Crystal record: ZnHg3Se2Te2 (Cmm2)

This crystal was modelled from CdHg3Se2Te2 (Cmm2; itself made from CdHg3Te4 by substitution) by replacing Cd by Zn.

Structure relaxed by PBEsol in our DFT code. Relaxed separately: the hybrid HSE06 (our DFT code).

Computing times, on virtual CPUs of a shared AMD EPYC server
Method | k-points | One run
PBEsol (our DFT code) | 4×4×4 | 44 s on 1 CPU
r2SCAN (our DFT code) | 4×4×4 | 48 s on 1 CPU
HSE06 (our DFT code) | 3×3×3 | 60 s on 2 CPUs
revM06 (VASP) | 3×3×3 | not given
One run is the wall time to compute the 8-atom cell from scratch, at fixed geometry with those k-points, plus any analysis of its bands, orbitals and charges, which differs between methods. Semilocal runs correct the energies, forces and stresses of HSE06 (our DFT code) and revM06 (VASP) for a coarse k-mesh, and a single run's time leaves them out.

Spin-orbit coupling is left out of the properties listed below, though the crystal holds Hg and Te. For the thermal conductivity, force constants were fitted to randomly displaced supercells, with k-meshes of their own, for the phonons' Boltzmann equation with three-phonon, four-phonon and isotope scattering. The crystal is perfect, ordered and at its 0 K volume, and conduction and scattering by electrons are left out. With PBEsol, half of about 90 measured crystals came within a fifth and nine in ten within a factor of 1.7, not counting the softest and most anharmonic, for which no value is given. Heat that tunnels between modes is added, by Wigner's formula. Where a gap was too narrow for Born charges, long-range dipole forces are left out, which in tests changed a value by up to about 10%. Where vibrations are sensitive to thermal motion, as here, PBEsol has typically come out a sixth too low. A random alloy can conduct several times less than an ordered one, and tens of times less if its masses differ widely. The HSE06 k-mesh is coarse, which can put its gap about 0.1 eV off.

Property | Method and value
Band gap (eV) | PBEsol gives 0.00, HSE06 gives 0.35
Formation energy (eV/atom) | PBEsol gives −0.246, HSE06 gives −0.389
Volume per atom (Å³) | PBEsol gives 29.84, HSE06 gives 30.60
Mean lattice thermal conductivity at 300 K (W/(m K)) | PBEsol gives 0.570

It has no band gap in PBEsol. In VASP, PBEsol gives a mean lattice thermal conductivity at 300 K of 0.633 W/(m K).

At 0 K, PBEsol finds a vibration that is very soft or unstable, though PBEsol in the program VASP finds no imaginary vibration at the zone centre.

The crystal is orthorhombic (Cmm2). Its primitive cell in POSCAR format:
ZnHg3Se2Te2
1.0
4.4113 -4.3722 0
4.4113 4.3722 0
0 0 6.1886
Se Zn Te Hg
2 1 2 3
Direct
0.7593 0.2407 0.239
0.2407 0.7593 0.239
0 0 0.0317
0.2334 0.2334 0.7638
0.7666 0.7666 0.7638
0 0.5 0.4829
0.5 0.5 0.9969
0.5 0 0.4829